Relaxed structures: Sb2Se2Te

Biaxial strain was applied to a sheet of Sb2Se2Te in its plane. Positive strain is tensile. Only the atoms relaxed in the strained cells.

A sheet of Sb2Se2Te, relaxed in LAK (VASP):
5
Lattice="4.2125 0 0 -2.1062 3.6481 0 0 0 19.9439" pbc="T T F"
Te 0 0 6.438
Sb 2.106 1.216 8.213
Se 0 2.432 10.108
Sb 0 0 12.014
Se 2.106 1.216 13.493

A sheet of Sb2Se2Te, relaxed in LDA (CP2K):
5
Lattice="4.0631 0 0 -2.0316 3.5188 0 0 0 19.9439" pbc="T T F"
Te 0 0 6.52
Sb 2.032 1.173 8.3
Se 0 2.346 10.102
Sb 0 0 11.922
Se 2.032 1.173 13.421

A sheet of Sb2Se2Te, -1.5% biaxial strain in its plane, relaxed in PBE (GPAW):
5
Lattice="4.0781 0 0 -2.0391 3.5318 0 0 0 19.9439" pbc="T T F"
Te 0 0 6.423
Sb 2.039 1.177 8.23
Se 0 2.355 10.102
Sb 0 0 11.99
Se 2.039 1.177 13.52

A sheet of Sb2Se2Te, -1.5% biaxial strain in its plane, relaxed in PBEsol (Quantum ESPRESSO):
5
Lattice="4.0184 0 0 -2.0092 3.48 0 0 0 19.9439" pbc="T T F"
Te 0 0 6.453
Sb 2.009 1.16 8.259
Se 0 2.32 10.104
Sb 0 0 11.961
Se 2.009 1.16 13.488

A sheet of Sb2Se2Te, -1.5% biaxial strain in its plane, relaxed in LAK (VASP):
5
Lattice="4.1491 0 0 -2.0745 3.5932 0 0 0 19.9439" pbc="T T F"
Te 0 0 6.39
Sb 2.075 1.198 8.189
Se 0 2.395 10.109
Sb 0 0 12.034
Se 2.075 1.198 13.542

A sheet of Sb2Se2Te, -1.5% biaxial strain in its plane, relaxed in LDA (CP2K):
5
Lattice="4.0022 0 0 -2.0011 3.466 0 0 0 19.9439" pbc="T T F"
Te 0 0 6.469
Sb 2.001 1.155 8.272
Se 0 2.311 10.104
Sb 0 0 11.947
Se 2.001 1.155 13.473

A sheet of Sb2Se2Te, +1.5% biaxial strain in its plane, relaxed in LAK (VASP):
5
Lattice="4.2755 0 0 -2.1377 3.7027 0 0 0 19.9439" pbc="T T F"
Te 0 0 6.483
Sb 2.138 1.234 8.234
Se 0 2.468 10.107
Sb 0 0 11.996
Se 2.138 1.234 13.445

A sheet of Sb2Se2Te, +1.5% biaxial strain in its plane, relaxed in LDA (CP2K):
5
Lattice="4.124 0 0 -2.062 3.5715 0 0 0 19.9439" pbc="T T F"
Te 0 0 6.57
Sb 2.062 1.191 8.328
Se 0 2.381 10.101
Sb 0 0 11.897
Se 2.062 1.191 13.369

A sheet of Sb2Se2Te, +3% biaxial strain in its plane, relaxed in PBEsol (Quantum ESPRESSO):
5
Lattice="4.202 0 0 -2.101 3.639 0 0 0 19.9439" pbc="T T F"
Te 0 0 6.615
Sb 2.101 1.213 8.349
Se 0 2.426 10.1
Sb 0 0 11.881
Se 2.101 1.213 13.321

A sheet of Sb2Se2Te, +3% biaxial strain in its plane, relaxed in LAK (VASP):
5
Lattice="4.3386 0 0 -2.1693 3.7574 0 0 0 19.9439" pbc="T T F"
Te 0 0 6.53
Sb 2.169 1.252 8.257
Se 0 2.505 10.105
Sb 0 0 11.977
Se 2.169 1.252 13.396

A sheet of Sb2Se2Te, +3% biaxial strain in its plane, relaxed in LDA (CP2K):
5
Lattice="4.185 0 0 -2.0925 3.6243 0 0 0 19.9439" pbc="T T F"
Te 0 0 6.62
Sb 2.092 1.208 8.355
Se 0 2.416 10.099
Sb 0 0 11.873
Se 2.092 1.208 13.317
